Relaxed structures: HgAlSCl

In HgAlSCl, every Cl atom was replaced by F, Br or I. Each began in the structure of HgAlSCl, and the atoms and the lattice relaxed within its symmetry.

HgAlSCl (P3m1), relaxed in HSE06+D3 (VASP):
{"group": "P3m1", "cell": {"a": 3.617, "c": 9.721}, "sites": [["Al", "1b", "1/3", "2/3", 0.4374], ["Cl", "1b", "1/3", "2/3", 0.6505], ["Hg", "1a", 0, 0, 0.9911], ["S", "1c", "2/3", "1/3", 0.3383]]}

HgAlSCl (P3m1), relaxed in LDA (GPAW):
{"group": "P3m1", "cell": {"a": 3.52, "c": 8.861}, "sites": [["Al", "1a", 0, 0, 0.5632], ["Cl", "1a", 0, 0, 0.3287], ["Hg", "1c", "2/3", "1/3", 0.0126], ["S", "1b", "1/3", "2/3", 0.6781]]}

HgAlSCl (P3m1), relaxed in vdW-DF3-opt2 (Quantum ESPRESSO):
{"group": "P3m1", "cell": {"a": 3.611, "c": 9.275}, "sites": [["Al", "1b", "1/3", "2/3", 0.4366], ["Cl", "1b", "1/3", "2/3", 0.6627], ["Hg", "1a", 0, 0, 0.9892], ["S", "1c", "2/3", "1/3", 0.3288]]}

HgAlSF (P3m1), relaxed in rVV10 (our DFT code):
{"group": "P3m1", "cell": {"a": 3.606, "c": 8.397}, "sites": [["Al", "1a", 0, 0, 0.5433], ["F", "1a", 0, 0, 0.3453], ["Hg", "1c", "2/3", "1/3", 0.0355], ["S", "1b", "1/3", "2/3", 0.6585]]}

HgAlSF (P3m1), relaxed in r2SCAN+D3(BJ) (our DFT code):
{"group": "P3m1", "cell": {"a": 3.565, "c": 8.424}, "sites": [["Al", "1b", "1/3", "2/3", 0.4569], ["F", "1b", "1/3", "2/3", 0.6518], ["Hg", "1a", 0, 0, 0.9653], ["S", "1c", "2/3", "1/3", 0.3433]]}

HgAlSF (P3m1), relaxed in vdW-DF3-opt2 (Quantum ESPRESSO):
{"group": "P3m1", "cell": {"a": 3.592, "c": 8.423}, "sites": [["Al", "1b", "1/3", "2/3", 0.4562], ["F", "1b", "1/3", "2/3", 0.6534], ["Hg", "1a", 0, 0, 0.9681], ["S", "1c", "2/3", "1/3", 0.3397]]}

HgAlSF (P3m1), relaxed in LDA (CP2K):
{"group": "P3m1", "cell": {"a": 3.488, "c": 8.075}, "sites": [["Al", "1b", "1/3", "2/3", 0.4569], ["F", "1b", "1/3", "2/3", 0.6595], ["Hg", "1a", 0, 0, 0.9682], ["S", "1c", "2/3", "1/3", 0.3326]]}

HgAlSBr (P3m1), relaxed in rVV10 (our DFT code):
{"group": "P3m1", "cell": {"a": 3.673, "c": 9.422}, "sites": [["Al", "1b", "1/3", "2/3", 0.4298], ["Br", "1b", "1/3", "2/3", 0.6697], ["Hg", "1a", 0, 0, 0.9915], ["S", "1c", "2/3", "1/3", 0.3262]]}

HgAlSBr (P3m1), relaxed in r2SCAN+D3(BJ) (our DFT code):
{"group": "P3m1", "cell": {"a": 3.635, "c": 9.437}, "sites": [["Al", "1b", "1/3", "2/3", 0.4304], ["Br", "1b", "1/3", "2/3", 0.6668], ["Hg", "1a", 0, 0, 0.9914], ["S", "1c", "2/3", "1/3", 0.3287]]}

HgAlSBr (P3m1), relaxed in vdW-DF3-opt2 (Quantum ESPRESSO):
{"group": "P3m1", "cell": {"a": 3.655, "c": 9.448}, "sites": [["Al", "1a", 0, 0, 0.5698], ["Br", "1a", 0, 0, 0.3315], ["Hg", "1c", "2/3", "1/3", 0.007], ["S", "1b", "1/3", "2/3", 0.6744]]}

HgAlSBr (P3m1), relaxed in LDA (CP2K):
{"group": "P3m1", "cell": {"a": 3.569, "c": 9.043}, "sites": [["Al", "1b", "1/3", "2/3", 0.4292], ["Br", "1b", "1/3", "2/3", 0.6755], ["Hg", "1a", 0, 0, 0.9934], ["S", "1c", "2/3", "1/3", 0.3192]]}

HgAlSI (P3m1), relaxed in rVV10 (our DFT code):
{"group": "P3m1", "cell": {"a": 3.786, "c": 9.6}, "sites": [["Al", "1b", "1/3", "2/3", 0.419], ["Hg", "1a", 0, 0, 0.9987], ["I", "1b", "1/3", "2/3", 0.6779], ["S", "1c", "2/3", "1/3", 0.3217]]}

HgAlSI (P3m1), relaxed in r2SCAN+D3(BJ) (our DFT code):
{"group": "P3m1", "cell": {"a": 3.746, "c": 9.614}, "sites": [["Al", "1b", "1/3", "2/3", 0.4199], ["Hg", "1a", 0, 0, 0.9979], ["I", "1b", "1/3", "2/3", 0.6747], ["S", "1c", "2/3", "1/3", 0.3248]]}

HgAlSI (P3m1), relaxed in LDA (GPAW):
{"group": "P3m1", "cell": {"a": 3.686, "c": 9.161}, "sites": [["Al", "1b", "1/3", "2/3", 0.4189], ["Hg", "1a", 0, 0, 0.996], ["I", "1b", "1/3", "2/3", 0.6866], ["S", "1c", "2/3", "1/3", 0.3158]]}

HgAlSI (P3m1), relaxed in vdW-DF3-opt2 (Quantum ESPRESSO):
{"group": "P3m1", "cell": {"a": 3.761, "c": 9.609}, "sites": [["Al", "1b", "1/3", "2/3", 0.4199], ["Hg", "1a", 0, 0, 0.9982], ["I", "1b", "1/3", "2/3", 0.6775], ["S", "1c", "2/3", "1/3", 0.3217]]}

HgAlSBr (P3m1), held on the lattice of HgAlSCl, relaxed in HSE06+D3 (VASP):
{"group": "P3m1", "cell": {"a": 3.617, "c": 9.723}, "sites": [["Al", "1b", "1/3", "2/3", 0.4316], ["Br", "1b", "1/3", "2/3", 0.6602], ["Hg", "1a", 0, 0, 0.9935], ["S", "1c", "2/3", "1/3", 0.332]]}

HgAlSBr (P3m1), held on the lattice of HgAlSCl, relaxed in rVV10 (our DFT code):
{"group": "P3m1", "cell": {"a": 3.627, "c": 9.249}, "sites": [["Al", "1a", 0, 0, 0.5706], ["Br", "1a", 0, 0, 0.3266], ["Hg", "1c", "2/3", "1/3", 0.0076], ["S", "1b", "1/3", "2/3", 0.6779]]}

HgAlSBr (P3m1), held on the lattice of HgAlSCl, relaxed in r2SCAN+D3(BJ) (our DFT code):
{"group": "P3m1", "cell": {"a": 3.59, "c": 9.27}, "sites": [["Al", "1a", 0, 0, 0.5698], ["Br", "1a", 0, 0, 0.3296], ["Hg", "1c", "2/3", "1/3", 0.0078], ["S", "1b", "1/3", "2/3", 0.6755]]}

HgAlSBr (P3m1), held on the lattice of HgAlSCl, relaxed in vdW-DF3-opt2 (Quantum ESPRESSO):
{"group": "P3m1", "cell": {"a": 3.611, "c": 9.274}, "sites": [["Al", "1b", "1/3", "2/3", 0.4299], ["Br", "1b", "1/3", "2/3", 0.6724], ["Hg", "1a", 0, 0, 0.9935], ["S", "1c", "2/3", "1/3", 0.3215]]}

HgAlSBr (P3m1), held on the lattice of HgAlSCl, relaxed in LDA (CP2K):
{"group": "P3m1", "cell": {"a": 3.517, "c": 8.881}, "sites": [["Al", "1a", 0, 0, 0.5709], ["Br", "1a", 0, 0, 0.3206], ["Hg", "1c", "2/3", "1/3", 0.0058], ["S", "1b", "1/3", "2/3", 0.6854]]}
